Relaxed structures: HfZr3Cu2

Shear strain was applied to HfZr3Cu2 between [001] and [010]. The strain is the decrease of the right angle between them, in hundredths of a radian. Indices refer to the conventional cell of the ordered crystal (P2/m). On the tetragonal axes of the simpler crystal in which Zr and Hf aren't told apart, [001] is of the type <331> and [010] is of the type <110>. Only the atoms relaxed in the strained cells.

HfZr3Cu2 (P2/m), relaxed in vdW-DF-cx (SIESTA):
{"group": "P2/m", "cell": {"a": 5.962, "b": 4.491, "c": 8.721, "beta": 107.27}, "sites": [["Cu", "1b", 0, 0.5, 0], ["Cu", "1h", 0.5, 0.5, 0.5], ["Cu", "2m", 0.2473, 0, 0.2526], ["Hf", "2n", 0.0204, 0.5, 0.328], ["Zr", "2m", 0.2298, 0, 0.9231], ["Zr", "2m", 0.2669, 0, 0.5776], ["Zr", "2n", 0.4818, 0.5, 0.1738]]}

HfZr3Cu2 (P2/m), +1.5% shear strain between [001] and [010], relaxed in PBE (VASP):
{"group": "P-1", "cell": {"a": 4.546, "b": 6.046, "c": 8.84, "alpha": 72.63, "beta": 89.14, "gamma": 89.74}, "sites": [["Cu", "1d", 0.5, 0, 0], ["Cu", "1h", 0.5, 0.5, 0.5], ["Cu", "2i", 0.0005, 0.7534, 0.2526], ["Hf", "2i", 0.4991, 0.0192, 0.6716], ["Zr", "2i", 0.0007, 0.734, 0.5778], ["Zr", "2i", 0.0008, 0.2307, 0.0774], ["Zr", "2i", 0.4995, 0.5174, 0.1736]]}

HfZr3Cu2 (P2/m), +1.5% shear strain between [001] and [010], relaxed in vdW-DF-cx (SIESTA):
{"group": "P-1", "cell": {"a": 4.491, "b": 5.962, "c": 8.721, "alpha": 72.72, "beta": 89.14, "gamma": 89.74}, "sites": [["Cu", "1d", 0.5, 0, 0], ["Cu", "1h", 0.5, 0.5, 0.5], ["Cu", "2i", 0.0005, 0.7528, 0.2526], ["Hf", "2i", 0.4992, 0.0204, 0.672], ["Zr", "2i", 0.0006, 0.7331, 0.5776], ["Zr", "2i", 0.0006, 0.2298, 0.0769], ["Zr", "2i", 0.4996, 0.5181, 0.1738]]}

HfZr3Cu2 (P2/m), +3% shear strain between [001] and [010], relaxed in PBE (VASP):
{"group": "P-1", "cell": {"a": 4.547, "b": 6.046, "c": 8.841, "alpha": 72.62, "beta": 88.28, "gamma": 89.49}, "sites": [["Cu", "1d", 0.5, 0, 0], ["Cu", "1h", 0.5, 0.5, 0.5], ["Cu", "2i", 0.001, 0.7535, 0.2526], ["Hf", "2i", 0.4983, 0.0192, 0.6716], ["Zr", "2i", 0.0013, 0.7341, 0.5778], ["Zr", "2i", 0.0016, 0.2307, 0.0773], ["Zr", "2i", 0.499, 0.5174, 0.1736]]}

HfZr3Cu2 (P2/m), +3% shear strain between [001] and [010], relaxed in vdW-DF-cx (SIESTA):
{"group": "P-1", "cell": {"a": 4.491, "b": 5.962, "c": 8.722, "alpha": 72.72, "beta": 88.28, "gamma": 89.49}, "sites": [["Cu", "1d", 0.5, 0, 0], ["Cu", "1h", 0.5, 0.5, 0.5], ["Cu", "2i", 0.0008, 0.753, 0.2526], ["Hf", "2i", 0.4985, 0.0204, 0.6721], ["Zr", "2i", 0.0012, 0.7331, 0.5776], ["Zr", "2i", 0.0013, 0.2299, 0.0768], ["Zr", "2i", 0.4992, 0.5181, 0.1739]]}

HfZr3Cu2 (P2/m), +4.5% shear strain between [001] and [010], relaxed in PBE (VASP):
{"group": "P-1", "cell": {"a": 4.547, "b": 6.046, "c": 8.842, "alpha": 72.62, "beta": 87.42, "gamma": 89.23}, "sites": [["Cu", "1d", 0.5, 0, 0], ["Cu", "1h", 0.5, 0.5, 0.5], ["Cu", "2i", 0.0015, 0.7536, 0.2526], ["Hf", "2i", 0.4974, 0.0191, 0.6717], ["Zr", "2i", 0.002, 0.7341, 0.5778], ["Zr", "2i", 0.0023, 0.2309, 0.0772], ["Zr", "2i", 0.4986, 0.5173, 0.1738]]}

HfZr3Cu2 (P2/m), +4.5% shear strain between [001] and [010], relaxed in vdW-DF-cx (SIESTA):
{"group": "P-1", "cell": {"a": 4.492, "b": 5.962, "c": 8.723, "alpha": 72.72, "beta": 87.42, "gamma": 89.23}, "sites": [["Cu", "1d", 0.5, 0, 0], ["Cu", "1h", 0.5, 0.5, 0.5], ["Cu", "2i", 0.0013, 0.7529, 0.2528], ["Hf", "2i", 0.4977, 0.0204, 0.6721], ["Zr", "2i", 0.0017, 0.7332, 0.5776], ["Zr", "2i", 0.002, 0.2299, 0.0766], ["Zr", "2i", 0.4989, 0.518, 0.174]]}
